Relaxed structures: Mo3Si

In Mo3Si, one Si atom in 8 was replaced by Al, Ga or In. All runs used one cell of 32 atoms, in which the atoms and the lattice relaxed.

Mo3Si (Fm-3m), relaxed in r2SCAN (VASP):
{"group": "Fm-3m", "cell": {"a": 6.177}, "sites": [["Mo", "4b", 0, 0, 0.5], ["Mo", "8c", 0.25, 0.25, 0.25], ["Si", "4a", 0, 0, 0]]}

Al substituting for Si in Mo3Si (Fm-3m), 1 in 8, relaxed in r2SCAN (VASP):
{"group": "Fm-3m", "cell": {"a": 12.377}, "sites": [["Al", "4a", 0, 0, 0], ["Mo", "8c", 0.25, 0.25, 0.25], ["Mo", "24e", 0, 0, 0.2497], ["Mo", "32f", 0.1249, 0.1249, 0.3751], ["Mo", "32f", 0.1261, 0.1261, 0.1261], ["Si", "4b", 0, 0, 0.5], ["Si", "24d", 0, 0.25, 0.25]]}

Al substituting for Si in Mo3Si (Fm-3m), 1 in 8, relaxed in PBE (VASP):
{"group": "Fm-3m", "cell": {"a": 12.423}, "sites": [["Al", "4a", 0, 0, 0], ["Mo", "8c", 0.25, 0.25, 0.25], ["Mo", "24e", 0, 0, 0.2495], ["Mo", "32f", 0.1248, 0.1248, 0.3752], ["Mo", "32f", 0.1261, 0.1261, 0.1261], ["Si", "4b", 0, 0, 0.5], ["Si", "24d", 0, 0.25, 0.25]]}

Ga substituting for Si in Mo3Si (Fm-3m), 1 in 8, relaxed in r2SCAN (VASP):
{"group": "Fm-3m", "cell": {"a": 12.377}, "sites": [["Ga", "4a", 0, 0, 0], ["Mo", "8c", 0.25, 0.25, 0.25], ["Mo", "24e", 0, 0, 0.2499], ["Mo", "32f", 0.1249, 0.1249, 0.3751], ["Mo", "32f", 0.1262, 0.1262, 0.1262], ["Si", "4b", 0, 0, 0.5], ["Si", "24d", 0, 0.25, 0.25]]}

Ga substituting for Si in Mo3Si (Fm-3m), 1 in 8, relaxed in PBE (VASP):
{"group": "Fm-3m", "cell": {"a": 12.424}, "sites": [["Ga", "4a", 0, 0, 0], ["Mo", "8c", 0.25, 0.25, 0.25], ["Mo", "24e", 0, 0, 0.2499], ["Mo", "32f", 0.1249, 0.1249, 0.3751], ["Mo", "32f", 0.1262, 0.1262, 0.1262], ["Si", "4b", 0, 0, 0.5], ["Si", "24d", 0, 0.25, 0.25]]}

In substituting for Si in Mo3Si (Fm-3m), 1 in 8, relaxed in r2SCAN (VASP):
{"group": "Fm-3m", "cell": {"a": 12.429}, "sites": [["In", "4a", 0, 0, 0], ["Mo", "8c", 0.25, 0.25, 0.25], ["Mo", "24e", 0, 0, 0.2513], ["Mo", "32f", 0.1247, 0.1247, 0.3753], ["Mo", "32f", 0.1284, 0.1284, 0.1284], ["Si", "4b", 0, 0, 0.5], ["Si", "24d", 0, 0.25, 0.25]]}

In substituting for Si in Mo3Si (Fm-3m), 1 in 8, relaxed in PBE (VASP):
{"group": "Fm-3m", "cell": {"a": 12.476}, "sites": [["In", "4a", 0, 0, 0], ["Mo", "8c", 0.25, 0.25, 0.25], ["Mo", "24e", 0, 0, 0.2513], ["Mo", "32f", 0.1247, 0.1247, 0.3753], ["Mo", "32f", 0.1284, 0.1284, 0.1284], ["Si", "4b", 0, 0, 0.5], ["Si", "24d", 0, 0.25, 0.25]]}
